Relaxed structures from a DFT study of Cr on W's site in WS2 (P63/mmc)

They can include metastable forms and reference structures, such as a clean host or a free molecule. Learned potentials proposed many of the starting structures, and made any amorphous part.

A periodic cell (CrS36W17), relaxed in r2SCAN+rVV10:
54
Lattice="9.5115 0 0 4.7557 8.2372 0 0 0 12.4942" pbc="T T T"
S 1.529 0.928 1.611
S 4.756 0.903 1.567
S 7.983 0.934 1.61
S 3.165 3.645 1.566
S 6.345 3.647 1.566
S 9.509 3.589 1.61
S 4.756 6.396 1.567
S 7.929 6.396 1.563
S 11.096 6.396 1.566
W 3.157 1.811 3.124
W 6.343 1.813 3.124
Cr 9.508 1.812 3.124
W 4.749 4.556 3.124
W 7.924 4.557 3.124
W 11.087 4.554 3.123
W 6.336 7.306 3.124
W 9.507 7.305 3.124
W 12.679 7.309 3.124
S 1.531 0.927 4.638
S 7.983 0.933 4.638
S 9.509 3.587 4.636
S 4.757 0.902 4.68
S 3.165 3.645 4.681
S 6.346 3.647 4.681
S 4.756 6.395 4.68
S 7.93 6.395 4.684
S 11.096 6.395 4.681
S 3.167 1.815 7.812
S 6.339 1.815 7.812
S 9.509 1.815 7.813
S 4.753 4.561 7.813
S 7.924 4.561 7.812
S 11.094 4.561 7.812
S 6.338 7.307 7.812
S 9.509 7.307 7.813
S 12.679 7.307 7.812
W 1.588 0.905 9.371
W 4.759 0.905 9.371
W 7.93 0.905 9.371
W 3.173 3.651 9.371
W 6.345 3.651 9.371
W 9.515 3.65 9.37
W 4.759 6.397 9.371
W 7.929 6.396 9.371
W 11.1 6.396 9.371
S 3.168 1.815 10.929
S 6.339 1.814 10.929
S 9.509 1.815 10.928
S 4.753 4.56 10.928
S 7.924 4.56 10.929
S 11.094 4.56 10.929
S 6.339 7.307 10.929
S 9.509 7.306 10.928
S 12.679 7.306 10.929

A periodic cell (CrS36W17, charge -2, atomic moments summing to 1.8 μB), relaxed in r2SCAN+rVV10:
54
Lattice="9.5115 0 0 4.7557 8.2372 0 0 0 12.4942" pbc="T T T"
S 4.764 0.908 1.524
S 11.096 6.421 1.55
S 7.984 0.945 1.624
S 1.521 0.954 1.631
S 3.168 3.648 1.566
S 6.354 3.654 1.567
S 9.518 3.678 1.571
S 4.762 6.384 1.557
S 7.932 6.42 1.559
W 3.215 1.81 3.12
W 6.299 1.816 3.121
Cr 9.488 1.934 3.12
W 4.756 4.561 3.12
W 7.931 4.593 3.12
W 11.105 4.597 3.12
W 6.327 7.279 3.121
W 9.51 7.339 3.121
W 12.692 7.269 3.12
S 7.983 0.943 4.619
S 1.521 0.953 4.613
S 4.759 0.906 4.718
S 3.168 3.649 4.673
S 6.355 3.656 4.672
S 9.516 3.675 4.667
S 4.761 6.384 4.684
S 7.932 6.418 4.683
S 11.097 6.421 4.691
S 3.17 1.827 7.802
S 6.341 1.826 7.803
S 9.511 1.83 7.803
S 4.757 4.573 7.803
S 7.928 4.573 7.805
S 11.097 4.573 7.806
S 6.338 7.32 7.805
S 9.511 7.322 7.804
S 12.683 7.324 7.802
W 1.587 0.918 9.366
W 4.756 0.917 9.367
W 7.932 0.917 9.367
W 3.177 3.658 9.367
W 6.345 3.66 9.367
W 9.514 3.661 9.368
W 4.756 6.409 9.366
W 7.931 6.409 9.367
W 11.103 6.413 9.366
S 3.169 1.827 10.932
S 6.341 1.826 10.932
S 9.512 1.828 10.932
S 4.758 4.573 10.931
S 7.926 4.573 10.928
S 11.098 4.573 10.927
S 6.338 7.319 10.928
S 9.512 7.32 10.929
S 12.683 7.321 10.93

A periodic cell (CrS36W17, charge -1, atomic moments summing to 1 μB), relaxed in r2SCAN+rVV10:
54
Lattice="9.5115 0 0 4.7557 8.2372 0 0 0 12.4942" pbc="T T T"
S 1.583 0.924 1.595
S 4.768 0.905 1.551
S 7.987 0.97 1.633
S 9.494 3.589 1.621
S 3.159 3.657 1.571
S 6.322 3.672 1.564
S 4.756 6.425 1.573
S 7.937 6.408 1.561
S 11.098 6.404 1.567
W 3.19 1.813 3.125
Cr 9.589 1.778 3.127
W 6.3 1.853 3.126
W 4.741 4.58 3.124
W 7.881 4.583 3.123
W 11.083 4.566 3.123
W 6.358 7.319 3.126
W 9.513 7.316 3.125
W 12.675 7.322 3.126
S 7.988 0.97 4.619
S 9.494 3.583 4.622
S 1.582 0.922 4.656
S 4.766 0.903 4.701
S 3.158 3.658 4.677
S 6.323 3.675 4.686
S 4.756 6.423 4.678
S 7.937 6.405 4.688
S 11.098 6.401 4.682
S 3.167 1.815 7.812
S 6.338 1.817 7.811
S 9.508 1.816 7.81
S 4.751 4.562 7.812
S 7.923 4.561 7.812
S 11.093 4.562 7.811
S 6.337 7.308 7.811
S 9.508 7.309 7.811
S 12.678 7.309 7.811
W 1.586 0.906 9.371
W 4.758 0.906 9.372
W 7.929 0.907 9.37
W 3.172 3.651 9.371
W 6.343 3.652 9.371
W 9.514 3.65 9.371
W 4.757 6.399 9.37
W 7.928 6.397 9.37
W 11.098 6.398 9.371
S 3.166 1.815 10.932
S 6.339 1.816 10.931
S 9.508 1.815 10.931
S 4.751 4.563 10.93
S 7.923 4.561 10.93
S 11.092 4.561 10.931
S 6.337 7.308 10.93
S 9.508 7.306 10.93
S 12.678 7.308 10.931

A periodic cell (CrS36W17, charge +1, atomic moments summing to 2.8 μB), relaxed in r2SCAN+rVV10:
54
Lattice="9.5115 0 0 4.7557 8.2372 0 0 0 12.4942" pbc="T T T"
S 7.944 6.393 1.547
S 1.501 0.908 1.638
S 4.751 0.908 1.572
S 8.009 0.922 1.641
S 3.161 3.634 1.571
S 6.352 3.634 1.566
S 9.508 3.676 1.568
S 4.758 6.368 1.566
S 11.089 6.396 1.556
W 3.143 1.805 3.124
W 6.34 1.81 3.124
Cr 9.51 1.986 3.129
W 4.754 4.539 3.125
W 7.926 4.577 3.124
W 11.081 4.57 3.123
W 6.359 7.236 3.119
W 12.668 7.25 3.12
W 9.507 7.308 3.125
S 1.506 0.906 4.61
S 8.004 0.924 4.608
S 4.747 0.909 4.675
S 3.16 3.638 4.678
S 6.353 3.637 4.683
S 9.507 3.673 4.681
S 4.758 6.371 4.677
S 7.943 6.396 4.7
S 11.09 6.399 4.69
S 3.168 1.811 7.815
S 6.338 1.81 7.815
S 9.509 1.812 7.816
S 4.753 4.555 7.816
S 7.924 4.555 7.815
S 11.093 4.555 7.816
S 6.337 7.303 7.816
S 9.509 7.305 7.817
S 12.681 7.303 7.815
W 1.588 0.903 9.371
W 4.76 0.905 9.371
W 7.932 0.902 9.37
W 3.175 3.646 9.371
W 6.344 3.647 9.371
W 9.515 3.649 9.372
W 4.76 6.394 9.371
W 7.931 6.393 9.369
W 11.101 6.394 9.37
S 3.166 1.812 10.927
S 6.34 1.812 10.927
S 9.508 1.812 10.926
S 4.752 4.557 10.925
S 7.922 4.558 10.925
S 11.094 4.558 10.925
S 6.338 7.303 10.925
S 9.508 7.303 10.924
S 12.679 7.303 10.925

A periodic cell (CrS36W17, charge +1, atomic moments summing to 1 μB), relaxed in r2SCAN+rVV10:
54
Lattice="9.5115 0 0 4.7557 8.2372 0 0 0 12.4942" pbc="T T T"
S 1.534 0.941 1.62
S 4.76 0.914 1.575
S 7.987 0.947 1.62
S 9.511 3.601 1.62
S 3.168 3.658 1.574
S 6.349 3.659 1.575
S 4.76 6.409 1.574
S 7.933 6.408 1.571
S 11.099 6.407 1.575
W 3.16 1.825 3.129
W 6.344 1.826 3.129
Cr 9.508 1.825 3.13
W 4.75 4.569 3.129
W 7.925 4.57 3.13
W 11.089 4.566 3.13
W 6.338 7.318 3.129
W 9.509 7.318 3.129
W 12.682 7.321 3.129
S 1.535 0.943 4.64
S 7.984 0.948 4.639
S 9.51 3.604 4.641
S 4.759 0.916 4.683
S 3.168 3.66 4.684
S 6.346 3.661 4.684
S 4.759 6.411 4.683
S 7.932 6.411 4.687
S 11.099 6.41 4.684
S 3.168 1.814 7.811
S 6.339 1.814 7.811
S 9.509 1.814 7.812
S 4.754 4.56 7.812
S 7.924 4.559 7.811
S 11.094 4.559 7.811
S 6.339 7.306 7.811
S 9.509 7.306 7.812
S 12.68 7.306 7.811
W 1.589 0.906 9.367
W 4.76 0.906 9.366
W 7.931 0.906 9.366
W 3.174 3.651 9.366
W 6.346 3.651 9.366
W 9.516 3.651 9.366
W 4.76 6.398 9.367
W 7.93 6.397 9.366
W 11.101 6.397 9.366
S 3.167 1.816 10.922
S 6.338 1.816 10.922
S 9.508 1.816 10.921
S 4.753 4.562 10.921
S 7.923 4.561 10.921
S 11.093 4.561 10.921
S 6.338 7.308 10.922
S 9.508 7.307 10.921
S 12.679 7.307 10.922

A periodic cell (CrS76W37, charge -2, atomic moments summing to 1.9 μB), relaxed in r2SCAN+rVV10:
114
Lattice="-11.0967 -8.2372 0 -12.6819 5.4914 0 -6.341 0 -12.4942" pbc="T T T"
S -15.92 -7.283 -10.866
S -23.776 -4.582 -10.926
S -20.601 -4.592 -10.928
S -17.43 -4.57 -10.922
S -14.264 -4.583 -10.929
S -25.362 -1.84 -10.945
S -22.191 -1.839 -10.929
S -19.018 -1.833 -10.93
S -15.849 -1.827 -10.935
S -12.682 -1.835 -10.93
S -9.515 -1.834 -10.941
S -23.779 0.908 -10.93
S -20.612 0.909 -10.929
S -17.433 0.915 -10.929
S -14.268 0.917 -10.931
S -11.098 0.903 -10.941
S -7.872 0.935 -10.875
S -19.024 3.644 -10.935
S -15.853 3.67 -10.94
W -14.237 -6.409 -9.371
Cr -17.468 -6.312 -9.371
W -25.362 -3.657 -9.37
W -22.184 -3.669 -9.37
W -19.023 -3.66 -9.371
W -12.68 -3.665 -9.37
W -15.831 -3.646 -9.371
W -7.925 -0.967 -9.37
W -23.782 -0.929 -9.37
W -20.604 -0.918 -9.37
W -17.432 -0.911 -9.371
W -14.271 -0.912 -9.371
W -11.096 -0.917 -9.37
W -22.199 1.833 -9.37
W -19.022 1.826 -9.37
W -15.847 1.846 -9.371
W -12.676 1.819 -9.37
W -9.531 1.812 -9.37
W -17.449 4.536 -9.371
S -15.92 -7.284 -7.874
S -7.873 0.935 -7.865
S -20.601 -4.591 -7.813
S -17.43 -4.57 -7.821
S -14.264 -4.583 -7.813
S -11.097 -4.584 -7.81
S -25.362 -1.839 -7.796
S -22.191 -1.838 -7.812
S -19.017 -1.833 -7.812
S -15.85 -1.827 -7.806
S -12.683 -1.835 -7.811
S -9.516 -1.835 -7.799
S -20.611 0.909 -7.812
S -17.432 0.915 -7.812
S -14.268 0.917 -7.81
S -11.099 0.904 -7.798
S -19.023 3.644 -7.806
S -15.853 3.67 -7.801
S -12.679 3.655 -7.814
S -17.436 -6.406 -4.689
S -14.267 -6.407 -4.689
S -11.096 -6.406 -4.687
S -22.193 -3.66 -4.686
S -19.022 -3.661 -4.688
S -15.852 -3.662 -4.688
S -12.681 -3.661 -4.687
S -9.511 -3.661 -4.686
S -20.608 -0.915 -4.685
S -17.438 -0.915 -4.685
S -14.266 -0.914 -4.686
S -11.095 -0.915 -4.688
S -7.925 -0.914 -4.689
S -4.754 -0.912 -4.689
S -19.023 1.831 -4.686
S -15.852 1.832 -4.686
S -12.681 1.833 -4.686
S -9.509 1.832 -4.69
S -14.266 4.578 -4.686
W -12.682 -7.321 -3.123
W -20.609 -4.576 -3.124
W -17.438 -4.576 -3.124
W -14.267 -4.577 -3.124
W -11.096 -4.577 -3.122
W -7.927 -4.577 -3.122
W -22.195 -1.829 -3.122
W -19.024 -1.832 -3.122
W -15.853 -1.832 -3.124
W -12.681 -1.831 -3.124
W -9.51 -1.831 -3.124
W -6.34 -1.829 -3.125
W -17.438 0.916 -3.123
W -14.267 0.916 -3.123
W -11.096 0.915 -3.125
W -7.925 0.915 -3.125
W -4.755 0.916 -3.124
W -15.852 3.663 -3.123
W -12.682 3.662 -3.122
S -14.265 -6.406 -1.558
S -11.096 -6.405 -1.558
S -22.192 -3.659 -1.558
S -19.023 -3.661 -1.56
S -15.851 -3.661 -1.561
S -12.681 -3.661 -1.559
S -9.511 -3.66 -1.559
S -6.341 -3.659 -1.56
S -20.609 -0.915 -1.557
S -17.437 -0.914 -1.561
S -14.267 -0.915 -1.562
S -11.095 -0.915 -1.561
S -7.924 -0.914 -1.562
S -4.754 -0.913 -1.56
S -15.851 1.832 -1.561
S -12.68 1.831 -1.56
S -9.51 1.831 -1.562
S -6.34 1.831 -1.561
S -14.266 4.579 -1.558

A periodic cell (CrS76W37), relaxed in r2SCAN+rVV10:
114
Lattice="-11.0967 -8.2372 0 -12.6819 5.4914 0 -6.341 0 -12.4942" pbc="T T T"
S -15.909 -7.291 -10.887
S -23.779 -4.577 -10.932
S -20.604 -4.581 -10.933
S -17.439 -4.64 -10.887
S -14.273 -4.58 -10.933
S -25.372 -1.831 -10.933
S -22.195 -1.832 -10.932
S -19.019 -1.838 -10.933
S -15.857 -1.838 -10.933
S -12.684 -1.831 -10.932
S -9.509 -1.825 -10.933
S -23.779 0.916 -10.932
S -20.608 0.913 -10.932
S -17.439 0.915 -10.932
S -14.268 0.915 -10.931
S -11.09 0.914 -10.933
S -7.87 0.947 -10.885
S -19.025 3.666 -10.933
S -15.857 3.667 -10.933
Cr -17.439 -6.409 -9.37
W -14.277 -6.409 -9.371
W -25.366 -3.66 -9.371
W -22.191 -3.663 -9.371
W -19.018 -3.668 -9.371
W -15.858 -3.668 -9.371
W -12.684 -3.662 -9.371
W -23.782 -0.914 -9.371
W -20.607 -0.919 -9.371
W -17.438 -0.917 -9.371
W -14.269 -0.918 -9.371
W -11.095 -0.915 -9.37
W -7.924 -0.908 -9.37
W -22.191 1.833 -9.371
W -19.023 1.833 -9.371
W -15.854 1.834 -9.371
W -12.679 1.83 -9.371
W -9.503 1.828 -9.37
W -17.442 4.584 -9.371
S -15.908 -7.291 -7.854
S -17.439 -4.64 -7.854
S -7.87 0.947 -7.855
S -20.604 -4.58 -7.808
S -14.273 -4.58 -7.809
S -11.097 -4.576 -7.809
S -25.372 -1.831 -7.808
S -22.195 -1.832 -7.809
S -19.019 -1.838 -7.808
S -15.857 -1.838 -7.808
S -12.684 -1.831 -7.809
S -9.509 -1.825 -7.808
S -20.608 0.913 -7.809
S -17.439 0.915 -7.809
S -14.268 0.915 -7.81
S -11.09 0.914 -7.808
S -19.024 3.666 -7.808
S -15.857 3.668 -7.808
S -12.682 3.66 -7.809
S -17.437 -6.406 -4.684
S -14.267 -6.407 -4.686
S -11.096 -6.406 -4.687
S -22.193 -3.66 -4.686
S -19.021 -3.661 -4.686
S -15.852 -3.661 -4.686
S -12.682 -3.661 -4.686
S -9.511 -3.66 -4.686
S -20.607 -0.914 -4.686
S -17.437 -0.915 -4.686
S -14.267 -0.915 -4.686
S -11.096 -0.915 -4.686
S -7.926 -0.914 -4.686
S -4.755 -0.914 -4.686
S -19.022 1.832 -4.685
S -15.852 1.832 -4.685
S -12.681 1.831 -4.685
S -9.51 1.831 -4.686
S -14.266 4.577 -4.686
W -12.682 -7.321 -3.124
W -20.608 -4.576 -3.124
W -17.438 -4.577 -3.123
W -14.267 -4.577 -3.124
W -11.097 -4.576 -3.125
W -7.926 -4.576 -3.123
W -22.194 -1.83 -3.125
W -19.023 -1.831 -3.124
W -15.853 -1.831 -3.124
W -12.682 -1.831 -3.124
W -9.511 -1.831 -3.124
W -6.341 -1.83 -3.124
W -17.438 0.915 -3.124
W -14.267 0.915 -3.124
W -11.096 0.916 -3.124
W -7.926 0.915 -3.123
W -4.755 0.916 -3.122
W -15.852 3.662 -3.123
W -12.682 3.662 -3.123
S -14.265 -6.406 -1.56
S -11.095 -6.406 -1.563
S -22.192 -3.659 -1.561
S -19.022 -3.66 -1.561
S -15.851 -3.661 -1.561
S -12.68 -3.661 -1.561
S -9.511 -3.661 -1.561
S -6.34 -3.66 -1.562
S -20.608 -0.915 -1.561
S -17.437 -0.915 -1.562
S -14.266 -0.915 -1.562
S -11.096 -0.915 -1.562
S -7.925 -0.915 -1.561
S -4.755 -0.914 -1.561
S -15.851 1.832 -1.562
S -12.681 1.832 -1.562
S -9.51 1.832 -1.561
S -6.34 1.831 -1.56
S -14.266 4.578 -1.561

A periodic cell (CrS76W37, charge -2, atomic moments summing to 1.8 μB), relaxed in r2SCAN+rVV10:
114
Lattice="-11.0967 -8.2372 0 -12.6819 5.4914 0 -6.341 0 -12.4942" pbc="T T T"
S -15.923 -7.284 -10.863
S -23.773 -4.583 -10.927
S -20.599 -4.587 -10.927
S -17.432 -4.568 -10.921
S -14.265 -4.582 -10.929
S -25.362 -1.843 -10.942
S -22.191 -1.838 -10.931
S -19.019 -1.826 -10.933
S -15.851 -1.824 -10.935
S -12.682 -1.835 -10.929
S -9.515 -1.835 -10.94
S -23.778 0.908 -10.929
S -20.611 0.91 -10.931
S -17.432 0.917 -10.932
S -14.265 0.916 -10.932
S -11.096 0.903 -10.939
S -7.878 0.932 -10.878
S -19.022 3.643 -10.933
S -15.85 3.664 -10.94
W -14.235 -6.407 -9.371
Cr -17.475 -6.313 -9.371
W -25.365 -3.664 -9.371
W -22.185 -3.668 -9.371
W -12.683 -3.668 -9.371
W -19.022 -3.648 -9.371
W -15.831 -3.643 -9.371
W -7.922 -0.966 -9.37
W -23.782 -0.93 -9.371
W -20.607 -0.918 -9.371
W -17.434 -0.911 -9.371
W -14.27 -0.914 -9.37
W -11.094 -0.92 -9.37
W -22.198 1.832 -9.37
W -19.022 1.822 -9.37
W -15.846 1.838 -9.37
W -12.677 1.818 -9.37
W -9.531 1.819 -9.37
W -17.443 4.533 -9.371
S -15.922 -7.284 -7.878
S -7.878 0.933 -7.863
S -20.598 -4.586 -7.814
S -17.433 -4.569 -7.822
S -14.265 -4.582 -7.813
S -11.096 -4.584 -7.812
S -25.362 -1.843 -7.8
S -22.191 -1.837 -7.811
S -19.018 -1.826 -7.809
S -15.852 -1.825 -7.806
S -12.683 -1.835 -7.812
S -9.515 -1.835 -7.8
S -20.611 0.91 -7.81
S -17.432 0.917 -7.809
S -14.266 0.916 -7.809
S -11.097 0.903 -7.802
S -19.022 3.643 -7.807
S -15.85 3.665 -7.801
S -12.677 3.655 -7.814
S -17.437 -6.406 -4.687
S -14.267 -6.406 -4.686
S -11.096 -6.406 -4.686
S -22.193 -3.66 -4.685
S -19.022 -3.661 -4.687
S -15.852 -3.661 -4.686
S -12.681 -3.661 -4.685
S -9.51 -3.661 -4.684
S -20.608 -0.915 -4.684
S -17.438 -0.915 -4.685
S -14.266 -0.915 -4.685
S -11.096 -0.915 -4.686
S -7.925 -0.913 -4.687
S -4.755 -0.913 -4.687
S -19.022 1.83 -4.685
S -15.852 1.832 -4.685
S -12.681 1.832 -4.685
S -9.509 1.831 -4.687
S -14.266 4.577 -4.685
W -12.681 -7.32 -3.123
W -20.607 -4.575 -3.124
W -17.437 -4.576 -3.124
W -14.266 -4.576 -3.123
W -11.096 -4.576 -3.122
W -7.925 -4.576 -3.122
W -22.194 -1.829 -3.122
W -19.023 -1.83 -3.123
W -15.852 -1.831 -3.124
W -12.68 -1.83 -3.123
W -9.51 -1.83 -3.124
W -6.34 -1.829 -3.125
W -17.437 0.916 -3.123
W -14.266 0.916 -3.123
W -11.095 0.916 -3.124
W -7.924 0.917 -3.125
W -4.755 0.916 -3.124
W -15.851 3.663 -3.123
W -12.681 3.662 -3.122
S -14.266 -6.406 -1.561
S -11.096 -6.406 -1.56
S -22.193 -3.659 -1.56
S -19.022 -3.661 -1.561
S -15.852 -3.661 -1.562
S -12.681 -3.661 -1.56
S -9.511 -3.66 -1.56
S -6.34 -3.66 -1.561
S -20.609 -0.916 -1.56
S -17.437 -0.915 -1.561
S -14.267 -0.915 -1.562
S -11.095 -0.915 -1.562
S -7.925 -0.914 -1.563
S -4.755 -0.914 -1.562
S -15.851 1.832 -1.562
S -12.681 1.83 -1.561
S -9.511 1.831 -1.563
S -6.34 1.831 -1.561
S -14.267 4.579 -1.56

A periodic cell (CrS76W37, charge -1, atomic moments summing to 1 μB), relaxed in r2SCAN+rVV10:
114
Lattice="-11.0967 -8.2372 0 -12.6819 5.4914 0 -6.341 0 -12.4942" pbc="T T T"
S -15.842 -7.316 -10.914
S -23.782 -4.57 -10.932
S -17.461 -4.645 -10.871
S -14.281 -4.572 -10.927
S -20.635 -4.548 -10.937
S -25.351 -1.824 -10.933
S -22.194 -1.807 -10.931
S -19.026 -1.817 -10.94
S -15.868 -1.833 -10.93
S -12.687 -1.821 -10.927
S -9.507 -1.799 -10.93
S -23.78 0.936 -10.93
S -20.608 0.937 -10.929
S -17.441 0.928 -10.929
S -14.269 0.917 -10.931
S -11.097 0.926 -10.94
S -7.865 0.989 -10.869
S -19.022 3.69 -10.927
S -15.842 3.663 -10.934
Cr -17.326 -6.459 -9.37
W -14.252 -6.412 -9.371
W -25.359 -3.655 -9.371
W -15.87 -3.66 -9.371
W -12.689 -3.653 -9.37
W -22.206 -3.64 -9.37
W -19.078 -3.634 -9.37
W -23.775 -0.896 -9.371
W -20.603 -0.896 -9.37
W -17.446 -0.907 -9.37
W -14.278 -0.913 -9.37
W -11.098 -0.897 -9.37
W -7.924 -0.883 -9.37
W -15.851 1.836 -9.37
W -12.681 1.831 -9.37
W -22.194 1.856 -9.37
W -19.023 1.853 -9.37
W -9.55 1.883 -9.37
W -17.415 4.585 -9.37
S -17.461 -4.647 -7.871
S -7.865 0.989 -7.871
S -15.842 -7.316 -7.827
S -14.281 -4.572 -7.814
S -11.098 -4.555 -7.811
S -20.635 -4.548 -7.803
S -25.351 -1.824 -7.808
S -22.194 -1.807 -7.81
S -19.026 -1.817 -7.8
S -15.868 -1.833 -7.81
S -12.687 -1.821 -7.813
S -9.507 -1.799 -7.81
S -20.608 0.938 -7.812
S -17.441 0.928 -7.811
S -14.269 0.917 -7.81
S -11.097 0.926 -7.8
S -19.022 3.69 -7.813
S -15.842 3.664 -7.807
S -12.686 3.667 -7.809
S -17.437 -6.407 -4.684
S -14.267 -6.406 -4.684
S -11.097 -6.406 -4.685
S -22.194 -3.66 -4.685
S -19.022 -3.661 -4.687
S -15.853 -3.662 -4.686
S -12.682 -3.661 -4.684
S -9.511 -3.66 -4.684
S -20.608 -0.914 -4.685
S -17.437 -0.914 -4.685
S -14.267 -0.915 -4.684
S -11.096 -0.915 -4.685
S -7.926 -0.914 -4.686
S -4.755 -0.914 -4.684
S -19.023 1.832 -4.684
S -15.852 1.832 -4.684
S -12.682 1.832 -4.684
S -9.51 1.83 -4.686
S -14.267 4.577 -4.684
W -12.681 -7.321 -3.123
W -20.608 -4.575 -3.125
W -17.437 -4.576 -3.124
W -14.267 -4.575 -3.123
W -11.096 -4.576 -3.123
W -7.926 -4.576 -3.123
W -22.193 -1.83 -3.124
W -19.023 -1.83 -3.125
W -15.853 -1.83 -3.124
W -12.681 -1.83 -3.123
W -9.511 -1.83 -3.123
W -6.34 -1.829 -3.123
W -17.437 0.916 -3.123
W -14.267 0.916 -3.123
W -11.096 0.916 -3.124
W -7.925 0.916 -3.123
W -4.755 0.916 -3.122
W -15.852 3.662 -3.122
W -12.682 3.662 -3.122
S -14.266 -6.406 -1.561
S -11.096 -6.406 -1.562
S -22.192 -3.66 -1.562
S -19.023 -3.66 -1.563
S -15.853 -3.66 -1.562
S -12.681 -3.661 -1.561
S -9.512 -3.661 -1.561
S -6.341 -3.66 -1.562
S -20.608 -0.915 -1.562
S -17.438 -0.915 -1.563
S -14.268 -0.915 -1.563
S -11.096 -0.914 -1.562
S -7.926 -0.915 -1.562
S -4.755 -0.915 -1.561
S -15.852 1.831 -1.562
S -12.681 1.831 -1.562
S -9.511 1.831 -1.563
S -6.341 1.831 -1.561
S -14.266 4.579 -1.56

A periodic cell (CrS36W17), relaxed in HSE06:
54
Lattice="9.5115 0 0 4.7557 8.2372 0 0 0 12.4942" pbc="T T T"
S 1.528 0.927 1.621
S 4.755 0.902 1.577
S 7.982 0.933 1.62
S 3.164 3.644 1.576
S 6.344 3.646 1.576
S 9.507 3.588 1.62
S 4.755 6.395 1.577
S 7.928 6.395 1.573
S 11.095 6.394 1.576
W 3.157 1.812 3.124
W 6.343 1.813 3.124
Cr 9.508 1.812 3.124
W 4.749 4.556 3.124
W 7.924 4.557 3.124
W 11.087 4.554 3.123
W 6.336 7.306 3.124
W 9.507 7.305 3.124
W 12.679 7.309 3.124
S 1.529 0.926 4.628
S 7.981 0.932 4.628
S 9.508 3.586 4.626
S 4.755 0.901 4.67
S 3.164 3.644 4.671
S 6.344 3.646 4.671
S 4.755 6.394 4.67
S 7.928 6.394 4.674
S 11.095 6.394 4.671
S 3.169 1.816 7.822
S 6.34 1.816 7.822
S 9.51 1.816 7.823
S 4.754 4.562 7.823
S 7.925 4.562 7.822
S 11.095 4.562 7.822
S 6.34 7.308 7.823
S 9.51 7.308 7.823
S 12.681 7.308 7.822
W 1.588 0.905 9.371
W 4.759 0.905 9.371
W 7.93 0.905 9.371
W 3.173 3.651 9.371
W 6.345 3.651 9.371
W 9.514 3.65 9.37
W 4.759 6.397 9.371
W 7.929 6.396 9.371
W 11.1 6.396 9.371
S 3.169 1.816 10.919
S 6.34 1.816 10.919
S 9.51 1.816 10.918
S 4.755 4.562 10.918
S 7.926 4.561 10.919
S 11.095 4.561 10.919
S 6.34 7.308 10.919
S 9.51 7.307 10.918
S 12.681 7.308 10.919

A periodic cell (CrS36W17, charge -1, net moment 1 μB), relaxed in HSE06:
54
Lattice="9.5115 0 0 4.7557 8.2372 0 0 0 12.4942" pbc="T T T"
S 1.602 0.908 1.597
S 4.773 0.904 1.56
S 7.988 0.972 1.646
S 9.491 3.589 1.633
S 3.149 3.656 1.584
S 6.31 3.678 1.57
S 4.753 6.428 1.586
S 7.941 6.399 1.569
S 11.095 6.406 1.573
W 3.194 1.807 3.125
Cr 9.61 1.774 3.126
W 6.297 1.867 3.126
W 4.732 4.583 3.125
W 7.862 4.578 3.124
W 11.076 4.577 3.124
W 6.371 7.31 3.124
W 9.515 7.314 3.125
W 12.665 7.321 3.125
S 7.989 0.971 4.605
S 9.491 3.586 4.613
S 1.601 0.907 4.652
S 4.772 0.903 4.69
S 3.149 3.656 4.665
S 6.311 3.679 4.68
S 4.753 6.428 4.663
S 7.941 6.398 4.68
S 11.095 6.404 4.676
S 3.167 1.817 7.823
S 6.339 1.818 7.822
S 9.509 1.817 7.822
S 4.752 4.563 7.823
S 7.924 4.562 7.822
S 11.093 4.562 7.822
S 6.338 7.309 7.823
S 9.509 7.309 7.823
S 12.678 7.31 7.821
W 1.586 0.906 9.371
W 4.758 0.907 9.372
W 7.928 0.907 9.371
W 3.171 3.652 9.371
W 6.342 3.652 9.371
W 9.513 3.651 9.371
W 4.756 6.398 9.371
W 7.928 6.397 9.371
W 11.099 6.397 9.371
S 3.167 1.816 10.92
S 6.34 1.817 10.92
S 9.509 1.816 10.92
S 4.752 4.563 10.919
S 7.924 4.562 10.92
S 11.093 4.562 10.921
S 6.338 7.309 10.919
S 9.51 7.308 10.919
S 12.679 7.31 10.921

A periodic cell (CrS36W17, charge -2, net moment 2 μB), relaxed in HSE06:
54
Lattice="9.5115 0 0 4.7557 8.2372 0 0 0 12.4942" pbc="T T T"
S 4.76 0.903 1.533
S 7.977 0.941 1.631
S 1.514 0.958 1.645
S 3.17 3.648 1.582
S 6.359 3.651 1.584
S 9.519 3.684 1.581
S 4.763 6.378 1.569
S 7.928 6.422 1.573
S 11.098 6.422 1.563
W 3.218 1.808 3.12
W 6.294 1.808 3.121
Cr 9.473 1.935 3.119
W 4.76 4.555 3.12
W 7.932 4.598 3.12
W 11.111 4.599 3.12
W 6.321 7.28 3.121
W 9.51 7.338 3.121
W 12.695 7.266 3.12
S 7.976 0.939 4.611
S 1.515 0.958 4.598
S 4.758 0.902 4.709
S 3.169 3.649 4.659
S 6.36 3.652 4.657
S 9.518 3.683 4.659
S 4.762 6.378 4.672
S 7.929 6.422 4.668
S 11.099 6.421 4.677
S 3.17 1.827 7.816
S 6.343 1.828 7.817
S 9.512 1.83 7.816
S 4.756 4.573 7.817
S 7.928 4.574 7.818
S 11.097 4.574 7.817
S 6.34 7.322 7.817
S 9.512 7.322 7.818
S 12.683 7.323 7.817
W 1.589 0.919 9.367
W 4.761 0.918 9.367
W 7.933 0.918 9.367
W 3.176 3.661 9.367
W 6.347 3.663 9.367
W 9.517 3.663 9.368
W 4.761 6.409 9.366
W 7.931 6.409 9.367
W 11.103 6.41 9.366
S 3.17 1.827 10.918
S 6.343 1.827 10.918
S 9.512 1.829 10.919
S 4.757 4.573 10.916
S 7.927 4.574 10.916
S 11.098 4.574 10.916
S 6.34 7.321 10.916
S 9.513 7.32 10.916
S 12.683 7.321 10.916
